Relaxed structures: Pb3SnSeTe3

One point defect at a time was put into Pb3SnSeTe3: Te-on-Se antisite; Pb vacancy (site 2 of 3). The perfect cell has 32 atoms. Its lattice was held, and the atoms relaxed.

Pb3SnSeTe3 (Pmm2), relaxed in r2SCAN+rVV10:
{"group": "Pmm2", "cell": {"a": 4.49, "b": 6.386, "c": 9.097}, "sites": [["Pb", "1b", 0, 0.5, 0.5297], ["Pb", "1c", 0.5, 0, 0.2486], ["Pb", "1c", 0.5, 0, 0.7498], ["Se", "1d", 0.5, 0.5, 0.7457], ["Sn", "1b", 0, 0.5, 0.0026], ["Te", "1a", 0, 0, 0.4942], ["Te", "1a", 0, 0, 0.9938], ["Te", "1d", 0.5, 0.5, 0.2356]]}

A neutral Te-on-Se antisite in Pb3SnSeTe3 (Pmm2), 32-atom cell, relaxed in r2SCAN:
{"group": "Fmm2", "cell": {"a": 12.863, "b": 18.052, "c": 18.425}, "sites": [["Pb", "8b", 0.25, 0.25, 0.2501], ["Pb", "8b", 0.25, 0.25, 0.4987], ["Pb", "8c", 0, 0.1252, 0.609], ["Pb", "8c", 0, 0.133, 0.1139], ["Pb", "8d", 0.2431, 0, 0.4994], ["Pb", "8d", 0.2496, 0, 0.2492], ["Se", "4a", 0, 0, 0.5041], ["Se", "8c", 0, 0.2485, 0.5043], ["Sn", "8c", 0, 0.1238, 0.872], ["Sn", "8c", 0, 0.1244, 0.3713], ["Te", "4a", 0, 0, 0.0012], ["Te", "4a", 0, 0, 0.2585], ["Te", "4a", 0, 0, 0.7593], ["Te", "8c", 0, 0.2489, 0.2579], ["Te", "16e", 0.2498, 0.1252, 0.6282], ["Te", "16e", 0.2499, 0.125, 0.8782]]}

A neutral Te-on-Se antisite in Pb3SnSeTe3 (Pmm2), 32-atom cell, relaxed in PBEsol:
{"group": "Fmm2", "cell": {"a": 12.68, "b": 17.852, "c": 17.927}, "sites": [["Pb", "8b", 0.25, 0.25, 0.2507], ["Pb", "8b", 0.25, 0.25, 0.4998], ["Pb", "8c", 0, 0.1253, 0.6165], ["Pb", "8c", 0, 0.1298, 0.1195], ["Pb", "8d", 0.243, 0, 0.5001], ["Pb", "8d", 0.25, 0, 0.2505], ["Se", "4a", 0, 0, 0.4977], ["Se", "8c", 0, 0.2495, 0.4977], ["Sn", "8c", 0, 0.1244, 0.3792], ["Sn", "8c", 0, 0.1276, 0.8772], ["Te", "4a", 0, 0, 0.2536], ["Te", "4a", 0, 0, 0.7537], ["Te", "4a", 0, 0, 0.9979], ["Te", "8c", 0, 0.2498, 0.2537], ["Te", "16e", 0.2499, 0.125, 0.876], ["Te", "16e", 0.2499, 0.1251, 0.6258]]}

A neutral Te-on-Se antisite in Pb3SnSeTe3 (Pmm2), 32-atom cell, relaxed in r2SCAN+rVV10:
{"group": "Fmm2", "cell": {"a": 12.772, "b": 17.96, "c": 18.195}, "sites": [["Pb", "8b", 0.25, 0.25, 0.2508], ["Pb", "8b", 0.25, 0.25, 0.4996], ["Pb", "8c", 0, 0.1256, 0.6109], ["Pb", "8c", 0, 0.1324, 0.1155], ["Pb", "8d", 0.2431, 0, 0.5002], ["Pb", "8d", 0.2497, 0, 0.2501], ["Se", "4a", 0, 0, 0.5018], ["Se", "8c", 0, 0.2489, 0.5021], ["Sn", "8c", 0, 0.1241, 0.3734], ["Sn", "8c", 0, 0.1245, 0.8733], ["Te", "4a", 0, 0, 0.0002], ["Te", "4a", 0, 0, 0.2566], ["Te", "4a", 0, 0, 0.7572], ["Te", "8c", 0, 0.2493, 0.2563], ["Te", "16e", 0.2498, 0.1251, 0.6274], ["Te", "16e", 0.2499, 0.125, 0.8775]]}

A neutral Pb vacancy (site 2 of 3) in Pb3SnSeTe3 (Pmm2), 32-atom cell, relaxed in r2SCAN:
{"group": "Fmm2", "cell": {"a": 12.863, "b": 18.052, "c": 18.425}, "sites": [["Pb", "4a", 0, 0, 0.0026], ["Pb", "4a", 0, 0, 0.2541], ["Pb", "4a", 0, 0, 0.7502], ["Pb", "8c", 0, 0.2465, 0.4993], ["Pb", "8c", 0, 0.2496, 0.2539], ["Pb", "16e", 0.2467, 0.1256, 0.3561], ["Se", "8b", 0.25, 0.25, 0.2543], ["Se", "8d", 0.2499, 0, 0.2511], ["Sn", "16e", 0.2469, 0.1209, 0.6177], ["Te", "8b", 0.25, 0.25, 0.0102], ["Te", "8c", 0, 0.123, 0.3805], ["Te", "8c", 0, 0.1237, 0.6292], ["Te", "8c", 0, 0.125, 0.8804], ["Te", "8c", 0, 0.1254, 0.13], ["Te", "8d", 0.2483, 0, 0.5097]]}

A neutral Pb vacancy (site 2 of 3) in Pb3SnSeTe3 (Pmm2), 32-atom cell, relaxed in PBEsol:
{"group": "Fmm2", "cell": {"a": 12.68, "b": 17.852, "c": 17.927}, "sites": [["Pb", "4a", 0, 0, 0.0019], ["Pb", "4a", 0, 0, 0.2543], ["Pb", "4a", 0, 0, 0.7508], ["Pb", "8c", 0, 0.2477, 0.502], ["Pb", "8c", 0, 0.2497, 0.7518], ["Pb", "16e", 0.2473, 0.1267, 0.3617], ["Se", "8b", 0.25, 0.25, 0.2497], ["Se", "8d", 0.2499, 0, 0.7478], ["Sn", "16e", 0.2475, 0.1211, 0.6235], ["Te", "8b", 0.25, 0.25, 0.0057], ["Te", "8c", 0, 0.1218, 0.6253], ["Te", "8c", 0, 0.1229, 0.3802], ["Te", "8c", 0, 0.1248, 0.1281], ["Te", "8c", 0, 0.1252, 0.8785], ["Te", "8d", 0.2472, 0, 0.5064]]}

A neutral Pb vacancy (site 2 of 3) in Pb3SnSeTe3 (Pmm2), 32-atom cell, relaxed in r2SCAN+rVV10:
{"group": "Fmm2", "cell": {"a": 12.772, "b": 17.96, "c": 18.195}, "sites": [["Pb", "4a", 0, 0, 0.0024], ["Pb", "4a", 0, 0, 0.2548], ["Pb", "4a", 0, 0, 0.751], ["Pb", "8c", 0, 0.2469, 0.501], ["Pb", "8c", 0, 0.2498, 0.2533], ["Pb", "16e", 0.2469, 0.1262, 0.358], ["Se", "8b", 0.25, 0.25, 0.2523], ["Se", "8d", 0.25, 0, 0.7496], ["Sn", "16e", 0.247, 0.1207, 0.6196], ["Te", "8b", 0.25, 0.25, 0.0082], ["Te", "8c", 0, 0.1225, 0.3811], ["Te", "8c", 0, 0.1227, 0.6274], ["Te", "8c", 0, 0.1251, 0.8798], ["Te", "8c", 0, 0.1252, 0.1292], ["Te", "8d", 0.2471, 0, 0.5083]]}
